Relaxed structures: Sr4PdPb

Films of Sr4PdPb with (100) faces were cut to different thicknesses. Each has the bulk's composition, and bare surfaces. Indices refer to the conventional cell of the ordered crystal (Pmn21). The in-plane lattice was held at the bulk's, and all atoms relaxed.

The (100) surface of Sr4PdPb (Pmn21), 5.3 Å film, relaxed in PBE:
12
Lattice="8.3236 0 0 0 10.0561 0 0 0 15.6719" pbc="T T F"
Sr 1.193 3.771 6.3
Sr 1.193 8.799 6.3
Sr 5.753 1.257 6.403
Sr 5.753 6.285 6.403
Pd 0 1.257 7.836
Pb 4.162 3.771 7.836
Pd 0 6.285 7.836
Pb 4.162 8.799 7.836
Sr 2.57 1.257 9.269
Sr 2.57 6.285 9.269
Sr 7.13 3.771 9.372
Sr 7.13 8.799 9.372

The (100) surface of Sr4PdPb (Pmn21), 8.0 Å film, relaxed in PBE:
18
Lattice="8.3236 0 0 0 10.0561 0 0 0 18.3439" pbc="T T F"
Sr 5.922 5.81 6.166
Sr 1.979 4.553 6.252
Sr 0.657 8.953 6.284
Pb 4.002 8.585 6.454
Sr 5.708 1.444 6.875
Pd 0.074 6.338 7.754
Pd 7.87 0.671 9.172
Sr 2.566 0.81 9.172
Sr 7.799 3.73 9.172
Pb 4.264 3.831 9.172
Sr 2.736 6.911 9.172
Sr 6.31 8.215 9.172
Pd 0.074 6.338 10.59
Sr 5.708 1.444 11.469
Pb 4.002 8.585 11.89
Sr 1.979 4.553 12.092
Sr 0.657 8.953 12.06
Sr 5.922 5.81 12.178

The (100) surface of Sr4PdPb (Pmn21), 10.7 Å film, relaxed in PBE:
24
Lattice="8.3236 0 0 0 10.0561 0 0 0 21.0158" pbc="T T F"
Sr 5.61 5.842 6.214
Sr 0.854 9.057 6.218
Sr 1.611 3.543 6.548
Pb 4.183 8.843 6.61
Sr 6.038 1.661 6.809
Pd 0.054 6.252 7.292
Pd 0.045 1.054 8.69
Pb 4.278 3.923 8.965
Sr 6.53 8.34 9.049
Sr 3.014 0.763 9.076
Sr 2.456 6.792 9.14
Sr 7.631 4.265 9.38
Sr 0.693 9.293 11.636
Sr 5.867 1.764 11.876
Sr 5.309 5.792 11.94
Sr 1.794 3.312 11.967
Pb 4.045 8.951 12.051
Pd 8.279 6.082 12.326
Pd 8.27 1.224 13.724
Sr 2.285 6.689 14.207
Pb 4.14 3.815 14.406
Sr 6.712 8.571 14.468
Sr 2.713 0.814 14.802
Sr 7.469 4.029 14.798
